Relaxed structures: Ca3LaFe4C4

In Ca3LaFe4C4, every Ca atom was replaced by Sr, Y or Eu. Each began in the structure of Ca3LaFe4C4, and the atoms and the lattice relaxed within its symmetry.

Ca3LaFe4C4 (I4mm), relaxed in PBEsol (our DFT code):
{"group": "I4mm", "cell": {"a": 4.848, "c": 16.186}, "sites": [["C", "2a", 0, 0, 0.1955], ["C", "2a", 0, 0, 0.6987], ["C", "4b", 0, 0.5, 0.3047], ["Ca", "2a", 0, 0, 0.3966], ["Ca", "4b", 0, 0.5, 0.1041], ["Fe", "8c", 0.2488, 0.2488, 0.2495], ["La", "2a", 0, 0, 0.8939]]}

Ca3LaFe4C4 (I4mm), relaxed in vdW-DF3-opt1 (Quantum ESPRESSO):
{"group": "I4mm", "cell": {"a": 4.85, "c": 16.149}, "sites": [["C", "2a", 0, 0, 0.1942], ["C", "2a", 0, 0, 0.6972], ["C", "4b", 0, 0.5, 0.3056], ["Ca", "2a", 0, 0, 0.397], ["Ca", "4b", 0, 0.5, 0.1034], ["Fe", "8c", 0.2489, 0.2489, 0.2493], ["La", "2a", 0, 0, 0.8962]]}

Ca3LaFe4C4 (I4mm), relaxed in LDA (CP2K):
{"group": "I4mm", "cell": {"a": 4.82, "c": 16.055}, "sites": [["C", "2a", 0, 0, 0.196], ["C", "2a", 0, 0, 0.6986], ["C", "4b", 0, 0.5, 0.3037], ["Ca", "2a", 0, 0, 0.3968], ["Ca", "4b", 0, 0.5, 0.1035], ["Fe", "8c", 0.249, 0.249, 0.2494], ["La", "2a", 0, 0, 0.8967]]}

Sr3LaFe4C4 (I4mm), relaxed in r2SCAN (our DFT code):
{"group": "I4mm", "cell": {"a": 4.954, "c": 17.466}, "sites": [["C", "2a", 0, 0, 0.2064], ["C", "2a", 0, 0, 0.7032], ["C", "4b", 0, 0.5, 0.2984], ["Fe", "8c", 0.2484, 0.2484, 0.7508], ["La", "2a", 0, 0, 0.3806], ["Sr", "2a", 0, 0, 0.8991], ["Sr", "4b", 0, 0.5, 0.1053]]}

Sr3LaFe4C4 (I4mm), relaxed in HSE06 (our DFT code):
{"group": "I4mm", "cell": {"a": 4.978, "c": 17.242}, "sites": [["C", "2a", 0, 0, 0.208], ["C", "2a", 0, 0, 0.7096], ["C", "4b", 0, 0.5, 0.2949], ["Fe", "8c", 0.2493, 0.2493, 0.2509], ["La", "2a", 0, 0, 0.8789], ["Sr", "2a", 0, 0, 0.3982], ["Sr", "4b", 0, 0.5, 0.106]]}

Sr3LaFe4C4 (I4mm), relaxed in HISS (our DFT code):
{"group": "I4mm", "cell": {"a": 4.984, "c": 17.149}, "sites": [["C", "2a", 0, 0, 0.2105], ["C", "2a", 0, 0, 0.7112], ["C", "4b", 0, 0.5, 0.2928], ["Fe", "8c", 0.2496, 0.2496, 0.2508], ["La", "2a", 0, 0, 0.8786], ["Sr", "2a", 0, 0, 0.3976], ["Sr", "4b", 0, 0.5, 0.1067]]}

LaY3Fe4C4 (I4mm), relaxed in vdW-DF3-opt1 (Quantum ESPRESSO):
{"group": "I4mm", "cell": {"a": 4.782, "c": 15.688}, "sites": [["C", "2a", 0, 0, 0.185], ["C", "2a", 0, 0, 0.6852], ["C", "4b", 0, 0.5, 0.3113], ["Fe", "8c", 0.2498, 0.2498, 0.749], ["La", "2a", 0, 0, 0.9076], ["Y", "2a", 0, 0, 0.3966], ["Y", "4b", 0, 0.5, 0.1034]]}

LaY3Fe4C4 (I4mm), relaxed in r2SCAN (our DFT code):
{"group": "I4mm", "cell": {"a": 4.805, "c": 15.921}, "sites": [["C", "2a", 0, 0, 0.1874], ["C", "2a", 0, 0, 0.6871], ["C", "4b", 0, 0.5, 0.3088], ["Fe", "8c", 0.2498, 0.2498, 0.749], ["La", "2a", 0, 0, 0.9063], ["Y", "2a", 0, 0, 0.3957], ["Y", "4b", 0, 0.5, 0.1049]]}

LaY3Fe4C4 (I4mm), relaxed in HSE06 (our DFT code):
{"group": "I4mm", "cell": {"a": 4.883, "c": 15.433}, "sites": [["C", "2a", 0, 0, 0.1917], ["C", "2a", 0, 0, 0.6928], ["C", "4b", 0, 0.5, 0.3017], ["Fe", "8c", 0.2497, 0.2497, 0.749], ["La", "2a", 0, 0, 0.9056], ["Y", "2a", 0, 0, 0.3947], ["Y", "4b", 0, 0.5, 0.1079]]}

LaY3Fe4C4 (I4mm), relaxed in HISS (our DFT code):
{"group": "I4mm", "cell": {"a": 4.91, "c": 15.312}, "sites": [["C", "2a", 0, 0, 0.1947], ["C", "2a", 0, 0, 0.6973], ["C", "4b", 0, 0.5, 0.2995], ["Fe", "8c", 0.2499, 0.2499, 0.7491], ["La", "2a", 0, 0, 0.9031], ["Y", "2a", 0, 0, 0.392], ["Y", "4b", 0, 0.5, 0.1088]]}

LaY3Fe4C4 (I4mm), relaxed in LDA (CP2K):
{"group": "I4mm", "cell": {"a": 4.746, "c": 15.517}, "sites": [["C", "2a", 0, 0, 0.1858], ["C", "2a", 0, 0, 0.6862], ["C", "4b", 0, 0.5, 0.31], ["Fe", "8c", 0.2498, 0.2498, 0.7489], ["La", "2a", 0, 0, 0.9087], ["Y", "2a", 0, 0, 0.3961], ["Y", "4b", 0, 0.5, 0.1038]]}

LaEu3Fe4C4 (I4mm), spin-polarized, relaxed in r2SCAN (our DFT code):
{"group": "I4mm", "cell": {"a": 4.783, "c": 17.045}, "sites": [["C", "2a", 0, 0, 0.1928], ["C", "2a", 0, 0, 0.69], ["C", "4b", 0, 0.5, 0.3112], ["Eu", "2a", 0, 0, 0.3978], ["Eu", "4b", 0, 0.5, 0.1009], ["Fe", "8c", 0.2496, 0.2496, 0.7499], ["La", "2a", 0, 0, 0.8954]]}

LaEu3Fe4C4 (I4mm), spin-polarized, relaxed in HISS (our DFT code):
{"group": "I4mm", "cell": {"a": 4.859, "c": 17.46}, "sites": [["C", "2a", 0, 0, 0.2022], ["C", "2a", 0, 0, 0.7017], ["C", "4b", 0, 0.5, 0.3092], ["Eu", "2a", 0, 0, 0.3945], ["Eu", "4b", 0, 0.5, 0.1012], ["Fe", "8c", 0.2497, 0.2497, 0.2482], ["La", "2a", 0, 0, 0.8882]]}

Sr3LaFe4C4 (I4mm), held on the lattice of Ca3LaFe4C4, relaxed in PBEsol (our DFT code):
{"group": "I4mm", "cell": {"a": 4.848, "c": 16.186}, "sites": [["C", "2a", 0, 0, 0.1994], ["C", "2a", 0, 0, 0.6978], ["C", "4b", 0, 0.5, 0.3048], ["Fe", "8c", 0.2488, 0.2488, 0.7506], ["La", "2a", 0, 0, 0.3907], ["Sr", "2a", 0, 0, 0.903], ["Sr", "4b", 0, 0.5, 0.0986]]}

Sr3LaFe4C4 (I4mm), held on the lattice of Ca3LaFe4C4, relaxed in r2SCAN (our DFT code):
{"group": "I4mm", "cell": {"a": 4.887, "c": 16.383}, "sites": [["C", "2a", 0, 0, 0.2014], ["C", "2a", 0, 0, 0.6993], ["C", "4b", 0, 0.5, 0.3026], ["Fe", "8c", 0.2486, 0.2486, 0.7508], ["La", "2a", 0, 0, 0.389], ["Sr", "2a", 0, 0, 0.9026], ["Sr", "4b", 0, 0.5, 0.0998]]}

Sr3LaFe4C4 (I4mm), held on the lattice of Ca3LaFe4C4, relaxed in HSE06 (our DFT code):
{"group": "I4mm", "cell": {"a": 4.928, "c": 16.176}, "sites": [["C", "2a", 0, 0, 0.2049], ["C", "2a", 0, 0, 0.7056], ["C", "4b", 0, 0.5, 0.2982], ["Fe", "8c", 0.2494, 0.2494, 0.2509], ["La", "2a", 0, 0, 0.8865], ["Sr", "2a", 0, 0, 0.4012], ["Sr", "4b", 0, 0.5, 0.1008]]}

Sr3LaFe4C4 (I4mm), held on the lattice of Ca3LaFe4C4, relaxed in HISS (our DFT code):
{"group": "I4mm", "cell": {"a": 4.938, "c": 16.115}, "sites": [["C", "2a", 0, 0, 0.2076], ["C", "2a", 0, 0, 0.7073], ["C", "4b", 0, 0.5, 0.2959], ["Fe", "8c", 0.2496, 0.2496, 0.2509], ["La", "2a", 0, 0, 0.886], ["Sr", "2a", 0, 0, 0.4004], ["Sr", "4b", 0, 0.5, 0.1018]]}
